Relaxed structures: Pb5S4Te

In Pb5S4Te, every Pb atom was replaced by Ge or Sn. Each began in the structure of Pb5S4Te, and the atoms and the lattice relaxed within its symmetry.

Pb5S4Te (R-3m), relaxed in r2SCAN (our DFT code):
{"group": "R-3m", "cell": {"a": 4.304, "c": 52.643}, "sites": [["Pb", "3a", 0, 0, 0], ["Pb", "6c", 0, 0, 0.2054], ["Pb", "6c", 0, 0, 0.3974], ["S", "6c", 0, 0, 0.0962], ["S", "6c", 0, 0, 0.3012], ["Te", "3b", 0, 0, 0.5]]}

Pb5S4Te (R-3m), relaxed in LDA (VASP):
{"group": "R-3m", "cell": {"a": 4.215, "c": 51.554}, "sites": [["Pb", "3a", 0, 0, 0], ["Pb", "6c", 0, 0, 0.2057], ["Pb", "6c", 0, 0, 0.3973], ["S", "6c", 0, 0, 0.0961], ["S", "6c", 0, 0, 0.3013], ["Te", "3b", 0, 0, 0.5]]}

Pb5S4Te (R-3m), relaxed in HISS (our DFT code):
{"group": "R-3m", "cell": {"a": 4.282, "c": 52.479}, "sites": [["Pb", "3a", 0, 0, 0], ["Pb", "6c", 0, 0, 0.2053], ["Pb", "6c", 0, 0, 0.3975], ["S", "6c", 0, 0, 0.0963], ["S", "6c", 0, 0, 0.3012], ["Te", "3b", 0, 0, 0.5]]}

Ge5S4Te (R-3m), unstable to distortion according to a learned potential, relaxed in PBEsol (our DFT code):
{"group": "R-3m", "cell": {"a": 3.863, "c": 47.053}, "sites": [["Ge", "3a", 0, 0, 0], ["Ge", "6c", 0, 0, 0.2059], ["Ge", "6c", 0, 0, 0.3972], ["S", "6c", 0, 0, 0.0957], ["S", "6c", 0, 0, 0.3014], ["Te", "3b", 0, 0, 0.5]]}

Ge5S4Te (R-3m), unstable to distortion according to a learned potential, relaxed in r2SCAN+rVV10 (our DFT code):
{"group": "R-3m", "cell": {"a": 3.889, "c": 47.357}, "sites": [["Ge", "3a", 0, 0, 0], ["Ge", "6c", 0, 0, 0.2056], ["Ge", "6c", 0, 0, 0.3973], ["S", "6c", 0, 0, 0.0959], ["S", "6c", 0, 0, 0.3013], ["Te", "3b", 0, 0, 0.5]]}

Ge5S4Te (R-3m), unstable to distortion according to a learned potential, relaxed in HISS (our DFT code):
{"group": "R-3m", "cell": {"a": 3.899, "c": 47.607}, "sites": [["Ge", "3a", 0, 0, 0], ["Ge", "6c", 0, 0, 0.2053], ["Ge", "6c", 0, 0, 0.3975], ["S", "6c", 0, 0, 0.0962], ["S", "6c", 0, 0, 0.3012], ["Te", "3b", 0, 0, 0.5]]}

Ge5S4Te (R-3m), unstable to distortion according to a learned potential, relaxed in HSE06 (our DFT code):
{"group": "R-3m", "cell": {"a": 3.901, "c": 47.627}, "sites": [["Ge", "3a", 0, 0, 0], ["Ge", "6c", 0, 0, 0.2055], ["Ge", "6c", 0, 0, 0.3974], ["S", "6c", 0, 0, 0.0961], ["S", "6c", 0, 0, 0.3012], ["Te", "3b", 0, 0, 0.5]]}

Sn5S4Te (R-3m), unstable to distortion according to a learned potential, relaxed in PBEsol (our DFT code):
{"group": "R-3m", "cell": {"a": 4.143, "c": 50.451}, "sites": [["S", "6c", 0, 0, 0.0958], ["S", "6c", 0, 0, 0.3013], ["Sn", "3a", 0, 0, 0], ["Sn", "6c", 0, 0, 0.2058], ["Sn", "6c", 0, 0, 0.3973], ["Te", "3b", 0, 0, 0.5]]}

Sn5S4Te (R-3m), unstable to distortion according to a learned potential, relaxed in LDA (VASP):
{"group": "R-3m", "cell": {"a": 4.115, "c": 50.05}, "sites": [["S", "6c", 0, 0, 0.0957], ["S", "6c", 0, 0, 0.3013], ["Sn", "3a", 0, 0, 0], ["Sn", "6c", 0, 0, 0.2059], ["Sn", "6c", 0, 0, 0.3972], ["Te", "3b", 0, 0, 0.5]]}

Sn5S4Te (R-3m), unstable to distortion according to a learned potential, relaxed in r2SCAN+rVV10 (our DFT code):
{"group": "R-3m", "cell": {"a": 4.172, "c": 50.772}, "sites": [["S", "6c", 0, 0, 0.0959], ["S", "6c", 0, 0, 0.3013], ["Sn", "3a", 0, 0, 0], ["Sn", "6c", 0, 0, 0.2056], ["Sn", "6c", 0, 0, 0.3973], ["Te", "3b", 0, 0, 0.5]]}

Sn5S4Te (R-3m), unstable to distortion according to a learned potential, relaxed in HISS (our DFT code):
{"group": "R-3m", "cell": {"a": 4.179, "c": 51.068}, "sites": [["S", "6c", 0, 0, 0.0963], ["S", "6c", 0, 0, 0.3012], ["Sn", "3a", 0, 0, 0], ["Sn", "6c", 0, 0, 0.2054], ["Sn", "6c", 0, 0, 0.3975], ["Te", "3b", 0, 0, 0.5]]}

Sn5S4Te (R-3m), unstable to distortion according to a learned potential, relaxed in HSE06 (our DFT code):
{"group": "R-3m", "cell": {"a": 4.186, "c": 51.105}, "sites": [["S", "6c", 0, 0, 0.0962], ["S", "6c", 0, 0, 0.3012], ["Sn", "3a", 0, 0, 0], ["Sn", "6c", 0, 0, 0.2055], ["Sn", "6c", 0, 0, 0.3974], ["Te", "3b", 0, 0, 0.5]]}

Sn5S4Te (R-3m), held on the lattice of Pb5S4Te, relaxed in r2SCAN (our DFT code):
{"group": "R-3m", "cell": {"a": 4.304, "c": 52.636}, "sites": [["S", "6c", 0, 0, 0.0962], ["S", "6c", 0, 0, 0.3012], ["Sn", "3a", 0, 0, 0], ["Sn", "6c", 0, 0, 0.2053], ["Sn", "6c", 0, 0, 0.3975], ["Te", "3b", 0, 0, 0.5]]}

Sn5S4Te (R-3m), held on the lattice of Pb5S4Te, relaxed in PBEsol (our DFT code):
{"group": "R-3m", "cell": {"a": 4.248, "c": 52.004}, "sites": [["S", "6c", 0, 0, 0.0961], ["S", "6c", 0, 0, 0.3013], ["Sn", "3a", 0, 0, 0], ["Sn", "6c", 0, 0, 0.2055], ["Sn", "6c", 0, 0, 0.3974], ["Te", "3b", 0, 0, 0.5]]}

Sn5S4Te (R-3m), held on the lattice of Pb5S4Te, relaxed in r2SCAN+rVV10 (our DFT code):
{"group": "R-3m", "cell": {"a": 4.279, "c": 52.318}, "sites": [["S", "6c", 0, 0, 0.0962], ["S", "6c", 0, 0, 0.3012], ["Sn", "3a", 0, 0, 0], ["Sn", "6c", 0, 0, 0.2054], ["Sn", "6c", 0, 0, 0.3974], ["Te", "3b", 0, 0, 0.5]]}

Sn5S4Te (R-3m), held on the lattice of Pb5S4Te, relaxed in HISS (our DFT code):
{"group": "R-3m", "cell": {"a": 4.282, "c": 52.466}, "sites": [["S", "6c", 0, 0, 0.0965], ["S", "6c", 0, 0, 0.3011], ["Sn", "3a", 0, 0, 0], ["Sn", "6c", 0, 0, 0.2052], ["Sn", "6c", 0, 0, 0.3976], ["Te", "3b", 0, 0, 0.5]]}

Sn5S4Te (R-3m), held on the lattice of Pb5S4Te, relaxed in HSE06 (our DFT code):
{"group": "R-3m", "cell": {"a": 4.295, "c": 52.642}, "sites": [["S", "6c", 0, 0, 0.0965], ["S", "6c", 0, 0, 0.3011], ["Sn", "3a", 0, 0, 0], ["Sn", "6c", 0, 0, 0.2052], ["Sn", "6c", 0, 0, 0.3975], ["Te", "3b", 0, 0, 0.5]]}
